Relaxed structures: SiTe2

In SiTe2, one Si atom in 9 was replaced by C, Ag or Pb. All runs used one cell of 27 atoms, in which the atoms and the lattice relaxed.

C substituting for Si in SiTe2 (P-3m1), 1 in 9, relaxed in r2SCAN+D3(BJ) (VASP):
{"group": "R3m", "cell": {"a": 11.304, "c": 19.969}, "sites": [["C", "3a", 0, 0, 0.0728], ["Si", "3a", 0, 0, 0.3254], ["Si", "3a", 0, 0, 0.6679], ["Si", "18c", 0.0065, 0.3352, 0.9945], ["Te", "9b", 0.1058, 0.5529, 0.9146], ["Te", "9b", 0.1088, 0.5544, 0.2531], ["Te", "9b", 0.11, 0.22, 0.9166], ["Te", "9b", 0.2114, 0.1057, 0.0844], ["Te", "9b", 0.2152, 0.1076, 0.4088], ["Te", "9b", 0.2212, 0.4424, 0.4122]]}

C substituting for Si in SiTe2 (P-3m1), 1 in 9, relaxed in rev-vdW-DF2 (VASP):
{"group": "R3m", "cell": {"a": 11.315, "c": 19.768}, "sites": [["C", "3a", 0, 0, 0.0731], ["Si", "3a", 0, 0, 0.3224], ["Si", "3a", 0, 0, 0.6676], ["Si", "18c", 0.0054, 0.3342, 0.9944], ["Te", "9b", 0.1047, 0.5524, 0.9106], ["Te", "9b", 0.1059, 0.2119, 0.9143], ["Te", "9b", 0.1106, 0.5553, 0.2496], ["Te", "9b", 0.2127, 0.1064, 0.0876], ["Te", "9b", 0.2137, 0.1069, 0.4105], ["Te", "9b", 0.2212, 0.4424, 0.4145]]}

Ag substituting for Si in SiTe2 (P-3m1), 1 in 9, relaxed in r2SCAN+D3(BJ) (VASP):
{"group": "R-3m", "cell": {"a": 11.356, "c": 20.091}, "sites": [["Ag", "3a", 0, 0, 0], ["Si", "6c", 0, 0, 0.3312], ["Si", "18f", 0, 0.333, 0], ["Te", "18h", 0.1007, 0.5504, 0.5854], ["Te", "18h", 0.1088, 0.5544, 0.9194], ["Te", "18h", 0.11, 0.22, 0.5877]]}

Ag substituting for Si in SiTe2 (P-3m1), 1 in 9, relaxed in rev-vdW-DF2 (VASP):
{"group": "R-3m", "cell": {"a": 11.371, "c": 19.923}, "sites": [["Ag", "3a", 0, 0, 0], ["Si", "6c", 0, 0, 0.3274], ["Si", "18f", 0, 0.3333, 0], ["Te", "18h", 0.1028, 0.5514, 0.5828], ["Te", "18h", 0.1061, 0.553, 0.9153], ["Te", "18h", 0.1089, 0.2179, 0.5863]]}

Pb substituting for Si in SiTe2 (P-3m1), 1 in 9, relaxed in r2SCAN+D3(BJ) (VASP):
{"group": "R-3m", "cell": {"a": 11.481, "c": 20.559}, "sites": [["Pb", "3a", 0, 0, 0], ["Si", "6c", 0, 0, 0.3334], ["Si", "18f", 0, 0.335, 0], ["Te", "18h", 0.0822, 0.5411, 0.584], ["Te", "18h", 0.1094, 0.5547, 0.9223], ["Te", "18h", 0.11, 0.2201, 0.589]]}

Pb substituting for Si in SiTe2 (P-3m1), 1 in 9, relaxed in rev-vdW-DF2 (VASP):
{"group": "R-3m", "cell": {"a": 11.505, "c": 20.309}, "sites": [["Pb", "3a", 0, 0, 0], ["Si", "6c", 0, 0, 0.3303], ["Si", "18f", 0, 0.3354, 0], ["Te", "18h", 0.083, 0.5415, 0.5811], ["Te", "18h", 0.1071, 0.5535, 0.9184], ["Te", "18h", 0.1093, 0.2187, 0.5875]]}
